Relaxed structures: Na3LiAgCl3Br2

Films of Na3LiAgCl3Br2 with (100) faces were cut to different thicknesses. Each has the bulk's composition, and bare surfaces. Indices refer to the conventional cell of the ordered crystal (Imm2). The in-plane lattice was held at the bulk's, and all atoms relaxed.

The (100) surface of Na3LiAgCl3Br2 (Imm2), 4.0 Å film, relaxed in PBEsol:
20
Lattice="5.6078 0 0 0 19.7026 0 0 0 14.9835" pbc="T T F"
Cl 2.804 0.07 3.823
Ag 0 0.163 4.512
Na 2.804 2.437 4.836
Cl 0 2.607 4.855
Cl 0 17.461 5.019
Na 2.804 17.515 5.109
Li 0 3.58 7.003
Na 0 15.831 7.141
Br 0 6.073 7.449
Br 2.804 3.22 7.502
Br 0 13.071 7.481
Br 2.804 15.925 7.535
Na 2.804 5.98 7.842
Li 2.804 13.432 7.98
Na 0 7.664 9.875
Cl 2.804 7.609 9.964
Na 0 12.288 10.148
Cl 2.804 12.459 10.128
Ag 2.804 10.015 10.471
Cl 0 9.921 11.161

The (100) surface of Na3LiAgCl3Br2 (Imm2), 6.0 Å film, relaxed in PBEsol:
30
Lattice="5.6078 0 0 0 19.7026 0 0 0 16.9671" pbc="T T F"
Br 0 5.777 6.371
Na 2.804 5.96 6.406
Br 0 13.828 6.381
Cl 0 17.853 6.504
Cl 0 9.839 6.619
Na 2.804 17.781 6.552
Na 2.804 1.909 6.662
Cl 0 2.005 6.65
Li 2.804 13.754 6.791
Ag 2.804 9.872 6.994
Ag 0 0.004 8.484
Li 0 3.704 8.484
Br 2.804 4.011 8.484
Na 0 7.79 8.484
Cl 2.804 7.775 8.484
Na 0 11.843 8.484
Cl 2.804 12.043 8.484
Br 2.804 15.654 8.484
Na 0 15.919 8.484
Cl 2.804 19.639 8.484
Ag 2.804 9.872 9.974
Li 2.804 13.754 10.176
Na 2.804 1.909 10.305
Cl 0 2.005 10.317
Cl 0 9.839 10.348
Na 2.804 17.781 10.415
Cl 0 17.853 10.463
Br 0 5.777 10.596
Na 2.804 5.96 10.561
Br 0 13.828 10.586

The (100) surface of Na3LiAgCl3Br2 (Imm2), 7.9 Å film, relaxed in PBEsol:
40
Lattice="5.6078 0 0 0 19.7026 0 0 0 18.9506" pbc="T T F"
Br 0 13.699 6.328
Cl 0 17.789 6.325
Br 0 5.826 6.379
Na 2.804 17.699 6.536
Na 2.804 1.932 6.647
Cl 0 2.022 6.612
Na 2.804 6.162 6.594
Cl 0 9.818 6.596
Li 2.804 13.624 6.951
Ag 2.804 9.937 7.092
Li 0 3.896 8.111
Na 0 15.799 8.2
Ag 0 19.633 8.15
Na 0 7.908 8.433
Na 0 11.772 8.431
Cl 2.804 19.648 8.421
Br 2.804 4.017 8.455
Br 2.804 15.641 8.469
Cl 2.804 11.969 8.597
Cl 2.804 7.936 8.667
Cl 0 17.787 10.284
Cl 0 2.118 10.354
Na 2.804 1.921 10.52
Br 0 5.79 10.482
Cl 0 9.796 10.53
Br 0 13.868 10.496
Na 2.804 17.759 10.517
Na 2.804 5.947 10.75
Ag 2.804 9.781 10.801
Li 2.804 13.748 10.84
Ag 0 0.086 11.859
Li 0 3.773 12
Na 0 11.783 12.304
Cl 2.804 11.873 12.339
Na 0 7.848 12.415
Na 0 16.014 12.357
Cl 2.804 19.67 12.354
Br 2.804 3.848 12.623
Cl 2.804 7.938 12.626
Br 2.804 15.678 12.571
